Relaxed structures: Cd2SeTe

Biaxial strain was applied to Cd2SeTe in the (0001) plane. Positive strain is tensile. The atoms and the rest of the lattice relaxed, so that the only stress is the imposed one.

Cd2SeTe (P3m1), relaxed in PBE+D3 (VASP):
{"group": "P3m1", "cell": {"a": 4.47, "c": 7.317}, "sites": [["Cd", "1a", 0, 0, 0.0152], ["Cd", "1b", "1/3", "2/3", 0.4832], ["Se", "1b", "1/3", "2/3", 0.1212], ["Te", "1a", 0, 0, 0.6283]]}

Cd2SeTe (P3m1), -1.5% biaxial strain in the (0001) plane, relaxed in PBEsol (GPAW):
{"group": "P3m1", "cell": {"a": 4.367, "c": 7.349}, "sites": [["Cd", "1a", 0, 0, 0.0115], ["Cd", "1b", "1/3", "2/3", 0.4812], ["Se", "1b", "1/3", "2/3", 0.1244], ["Te", "1a", 0, 0, 0.6309]]}

Cd2SeTe (P3m1), -1.5% biaxial strain in the (0001) plane, relaxed in PBE+D3 (VASP):
{"group": "P3m1", "cell": {"a": 4.402, "c": 7.415}, "sites": [["Cd", "1a", 0, 0, 0.0119], ["Cd", "1b", "1/3", "2/3", 0.4803], ["Se", "1b", "1/3", "2/3", 0.1243], ["Te", "1a", 0, 0, 0.6315]]}

Cd2SeTe (P3m1), -1.5% biaxial strain in the (0001) plane, relaxed in r2SCAN (VASP):
{"group": "P3m1", "cell": {"a": 4.421, "c": 7.436}, "sites": [["Cd", "1a", 0, 0, 0.012], ["Cd", "1b", "1/3", "2/3", 0.4809], ["Se", "1b", "1/3", "2/3", 0.1243], ["Te", "1a", 0, 0, 0.6308]]}

Cd2SeTe (P3m1), -1.5% biaxial strain in the (0001) plane, relaxed in PBE (CP2K):
{"group": "P3m1", "cell": {"a": 4.476, "c": 7.519}, "sites": [["Cd", "1a", 0, 0, 0.011], ["Cd", "1b", "1/3", "2/3", 0.4823], ["Se", "1b", "1/3", "2/3", 0.1246], ["Te", "1a", 0, 0, 0.6301]]}

Cd2SeTe (P3m1), +1.5% biaxial strain in the (0001) plane, relaxed in PBEsol (GPAW):
{"group": "P3m1", "cell": {"a": 4.5, "c": 7.165}, "sites": [["Cd", "1a", 0, 0, 0.0173], ["Cd", "1b", "1/3", "2/3", 0.4869], ["Se", "1b", "1/3", "2/3", 0.1189], ["Te", "1a", 0, 0, 0.6249]]}

Cd2SeTe (P3m1), +1.5% biaxial strain in the (0001) plane, relaxed in PBE+D3 (VASP):
{"group": "P3m1", "cell": {"a": 4.536, "c": 7.222}, "sites": [["Cd", "1a", 0, 0, 0.0183], ["Cd", "1b", "1/3", "2/3", 0.4862], ["Se", "1b", "1/3", "2/3", 0.1182], ["Te", "1a", 0, 0, 0.6253]]}

Cd2SeTe (P3m1), +1.5% biaxial strain in the (0001) plane, relaxed in r2SCAN (VASP):
{"group": "P3m1", "cell": {"a": 4.556, "c": 7.252}, "sites": [["Cd", "1a", 0, 0, 0.0177], ["Cd", "1b", "1/3", "2/3", 0.4865], ["Se", "1b", "1/3", "2/3", 0.1189], ["Te", "1a", 0, 0, 0.6249]]}

Cd2SeTe (P3m1), +1.5% biaxial strain in the (0001) plane, relaxed in PBE (CP2K):
{"group": "P3m1", "cell": {"a": 4.613, "c": 7.345}, "sites": [["Cd", "1a", 0, 0, 0.0158], ["Cd", "1b", "1/3", "2/3", 0.4876], ["Se", "1b", "1/3", "2/3", 0.12], ["Te", "1a", 0, 0, 0.6246]]}

Cd2SeTe (P3m1), +3% biaxial strain in the (0001) plane, relaxed in PBEsol (GPAW):
{"group": "P3m1", "cell": {"a": 4.566, "c": 7.075}, "sites": [["Cd", "1a", 0, 0, 0.0201], ["Cd", "1b", "1/3", "2/3", 0.4897], ["Se", "1b", "1/3", "2/3", 0.1163], ["Te", "1a", 0, 0, 0.622]]}

Cd2SeTe (P3m1), +3% biaxial strain in the (0001) plane, relaxed in PBE+D3 (VASP):
{"group": "P3m1", "cell": {"a": 4.603, "c": 7.128}, "sites": [["Cd", "1a", 0, 0, 0.0213], ["Cd", "1b", "1/3", "2/3", 0.4891], ["Se", "1b", "1/3", "2/3", 0.1153], ["Te", "1a", 0, 0, 0.6222]]}

Cd2SeTe (P3m1), +3% biaxial strain in the (0001) plane, relaxed in r2SCAN (VASP):
{"group": "P3m1", "cell": {"a": 4.623, "c": 7.163}, "sites": [["Cd", "1a", 0, 0, 0.0204], ["Cd", "1b", "1/3", "2/3", 0.4892], ["Se", "1b", "1/3", "2/3", 0.1164], ["Te", "1a", 0, 0, 0.622]]}

Cd2SeTe (P3m1), +3% biaxial strain in the (0001) plane, relaxed in PBE (CP2K):
{"group": "P3m1", "cell": {"a": 4.681, "c": 7.261}, "sites": [["Cd", "1a", 0, 0, 0.0181], ["Cd", "1b", "1/3", "2/3", 0.49], ["Se", "1b", "1/3", "2/3", 0.1178], ["Te", "1a", 0, 0, 0.6221]]}

Cd2SeTe (P3m1), +3% biaxial strain in the (0001) plane, other dimensions held, relaxed in PBEsol (GPAW):
{"group": "P3m1", "cell": {"a": 4.566, "c": 7.256}, "sites": [["Cd", "1a", 0, 0, 0.0164], ["Cd", "1b", "1/3", "2/3", 0.4875], ["Se", "1b", "1/3", "2/3", 0.12], ["Te", "1a", 0, 0, 0.6241]]}

Cd2SeTe (P3m1), +3% biaxial strain in the (0001) plane, other dimensions held, relaxed in PBE+D3 (VASP):
{"group": "P3m1", "cell": {"a": 4.603, "c": 7.318}, "sites": [["Cd", "1a", 0, 0, 0.0174], ["Cd", "1b", "1/3", "2/3", 0.4867], ["Se", "1b", "1/3", "2/3", 0.1193], ["Te", "1a", 0, 0, 0.6245]]}

Cd2SeTe (P3m1), +3% biaxial strain in the (0001) plane, other dimensions held, relaxed in r2SCAN (VASP):
{"group": "P3m1", "cell": {"a": 4.623, "c": 7.34}, "sites": [["Cd", "1a", 0, 0, 0.0169], ["Cd", "1b", "1/3", "2/3", 0.487], ["Se", "1b", "1/3", "2/3", 0.1199], ["Te", "1a", 0, 0, 0.6242]]}

Cd2SeTe (P3m1), +3% biaxial strain in the (0001) plane, other dimensions held, relaxed in PBE (CP2K):
{"group": "P3m1", "cell": {"a": 4.681, "c": 7.432}, "sites": [["Cd", "1a", 0, 0, 0.0149], ["Cd", "1b", "1/3", "2/3", 0.4883], ["Se", "1b", "1/3", "2/3", 0.1209], ["Te", "1a", 0, 0, 0.6239]]}
